Relaxed structures: In3AsSb2

Films of In3AsSb2 with (100) faces were cut to different thicknesses. Each has the bulk's composition, and bare surfaces. Indices refer to the conventional cell of the ordered crystal (Imm2). On the cubic axes of the simpler crystal in which As and Sb aren't told apart, (100) is of the type {110}. The in-plane lattice was held at the bulk's, and all atoms relaxed.

The (100) surface of In3AsSb2 (Imm2), 4.6 Å film, relaxed in PBE (VASP):
12
Lattice="6.4737 0 0 0 13.7665 0 0 0 15.2963" pbc="T T F"
Sb 4.61 2.334 6.098
Sb 4.61 11.433 6.098
As 4.622 6.883 6.379
In 3.406 0 7.232
In 3.514 4.665 7.36
In 3.514 9.101 7.36
In 0.277 2.218 7.936
In 0.277 11.549 7.936
In 0.169 6.883 8.064
As 1.386 0 8.917
Sb 1.373 4.55 9.198
Sb 1.373 9.217 9.198

The (100) surface of In3AsSb2 (Imm2), 6.9 Å film, relaxed in PBE (VASP):
18
Lattice="6.4737 0 0 0 13.7665 0 0 0 17.5926" pbc="T T F"
Sb 4.897 2.278 6.189
Sb 4.897 11.489 6.189
As 4.9 6.883 6.334
In 3.541 4.682 6.928
In 3.541 9.085 6.928
In 3.356 0 6.968
As 1.373 0 8.796
In 6.202 2.195 8.796
Sb 1.367 4.599 8.796
In 6.055 6.883 8.796
Sb 1.367 9.168 8.796
In 6.202 11.571 8.796
In 3.356 0 10.624
In 3.541 4.682 10.665
In 3.541 9.085 10.665
As 4.9 6.883 11.259
Sb 4.897 2.278 11.403
Sb 4.897 11.489 11.403

The (100) surface of In3AsSb2 (Imm2), 9.2 Å film, relaxed in PBE (VASP):
24
Lattice="6.4737 0 0 0 13.7665 0 0 0 19.8889" pbc="T T F"
Sb 4.868 2.289 6.13
Sb 4.868 11.478 6.13
As 4.911 6.883 6.35
In 3.447 0 7.099
In 3.602 4.684 7.058
In 3.602 9.082 7.058
In 6.36 2.205 8.594
In 6.36 11.562 8.594
In 6.178 6.883 8.72
As 1.447 0 8.864
Sb 1.456 4.604 8.907
Sb 1.456 9.163 8.907
Sb 4.693 2.279 10.982
As 4.683 6.883 11.024
Sb 4.693 11.487 10.982
In 2.941 0 11.169
In 3.123 4.679 11.295
In 3.123 9.088 11.295
In 0.365 2.199 12.831
In 0.21 6.883 12.789
In 0.365 11.568 12.831
As 1.674 0 13.538
Sb 1.631 4.595 13.759
Sb 1.631 9.172 13.759
